Relaxed structures: YGe2

In YGe2, a fraction x of the Y atoms was replaced by Sc. Every composition used one cell of 12 atoms with 4 of these sites, and the atoms and the lattice relaxed.

YGe2 (Fddd), relaxed in r2SCAN:
{"group": "Fddd", "origin": 2, "cell": {"a": 5.605, "b": 5.61, "c": 16.552}, "sites": [["Ge", "16g", 0.125, 0.125, 0.0468], ["Y", "8b", 0.125, 0.125, 0.625]]}

YGe2 (Fddd), relaxed in PBEsol:
{"group": "Fddd", "origin": 2, "cell": {"a": 5.544, "b": 5.547, "c": 16.487}, "sites": [["Ge", "16g", 0.125, 0.125, 0.0471], ["Y", "8b", 0.125, 0.125, 0.625]]}

YGe2 (Fddd), relaxed in HSE06:
{"group": "Fddd", "origin": 2, "cell": {"a": 5.599, "b": 5.604, "c": 16.58}, "sites": [["Ge", "16g", 0.125, 0.125, 0.0468], ["Y", "8b", 0.125, 0.125, 0.625]]}

Y3ScGe8 (C222), relaxed in PBEsol:
{"group": "C222", "cell": {"a": 5.473, "b": 16.567, "c": 5.475}, "sites": [["Ge", "4g", 0, 0.4234, 0], ["Ge", "4h", 0, 0.0766, 0.5], ["Ge", "8l", 0.2495, 0.3285, 0.7497], ["Sc", "2c", 0, 0.5, 0.5], ["Y", "2a", 0, 0, 0], ["Y", "4k", 0.25, 0.25, 0.25]]}

Y3ScGe8 (C222), relaxed in HSE06:
{"group": "C222", "cell": {"a": 5.527, "b": 16.645, "c": 5.531}, "sites": [["Ge", "4g", 0, 0.4232, 0], ["Ge", "4h", 0, 0.0768, 0.5], ["Ge", "8l", 0.2495, 0.3289, 0.7498], ["Sc", "2c", 0, 0.5, 0.5], ["Y", "2a", 0, 0, 0], ["Y", "4k", 0.25, 0.25, 0.25]]}

YScGe4 (P2/c), unstable to distortion according to a learned potential, relaxed in PBEsol:
{"group": "P2/c", "cell": {"a": 5.402, "b": 5.402, "c": 8.736, "beta": 107.85}, "sites": [["Ge", "4g", 0.077, 0.3744, 0.4042], ["Ge", "4g", 0.4237, 0.1257, 0.5959], ["Sc", "2f", 0.5, 0.3743, 0.25], ["Y", "2e", 0, 0.1257, 0.75]]}

YScGe4 (P2/c), unstable to distortion according to a learned potential, relaxed in HSE06:
{"group": "P2/c", "cell": {"a": 5.451, "b": 5.454, "c": 8.784, "beta": 107.9}, "sites": [["Ge", "4g", 0.0772, 0.3743, 0.4047], ["Ge", "4g", 0.4233, 0.1257, 0.5953], ["Sc", "2f", 0.5, 0.3742, 0.25], ["Y", "2e", 0, 0.1259, 0.75]]}

YSc3Ge8 (C222), unstable to distortion according to a learned potential, relaxed in PBEsol:
{"group": "C222", "cell": {"a": 5.324, "b": 16.688, "c": 5.324}, "sites": [["Ge", "4g", 0, 0.0777, 0], ["Ge", "4h", 0, 0.4222, 0.5], ["Ge", "8l", 0.25, 0.1747, 0.7504], ["Sc", "2d", 0, 0, 0.5], ["Sc", "4k", 0.25, 0.25, 0.2503], ["Y", "2b", 0, 0.5, 0]]}

YSc3Ge8 (C222), unstable to distortion according to a learned potential, relaxed in HSE06:
{"group": "C222", "cell": {"a": 5.37, "b": 16.781, "c": 5.373}, "sites": [["Ge", "4g", 0, 0.0782, 0], ["Ge", "4h", 0, 0.4219, 0.5], ["Ge", "8l", 0.2499, 0.3254, 0.7505], ["Sc", "2d", 0, 0, 0.5], ["Sc", "4k", 0.25, 0.25, 0.2504], ["Y", "2b", 0, 0.5, 0]]}

ScGe2 (Fddd), relaxed in r2SCAN:
{"group": "Fddd", "origin": 2, "cell": {"a": 5.29, "b": 5.294, "c": 16.779}, "sites": [["Ge", "16g", 0.125, 0.125, 0.049], ["Sc", "8b", 0.125, 0.125, 0.625]]}

ScGe2 (Fddd), relaxed in PBEsol:
{"group": "Fddd", "origin": 2, "cell": {"a": 5.238, "b": 5.242, "c": 16.753}, "sites": [["Ge", "16g", 0.125, 0.125, 0.0494], ["Sc", "8b", 0.125, 0.125, 0.625]]}

ScGe2 (Fddd), relaxed in HSE06:
{"group": "Fddd", "origin": 2, "cell": {"a": 5.284, "b": 5.292, "c": 16.842}, "sites": [["Ge", "16g", 0.125, 0.125, 0.0491], ["Sc", "8b", 0.125, 0.125, 0.625]]}
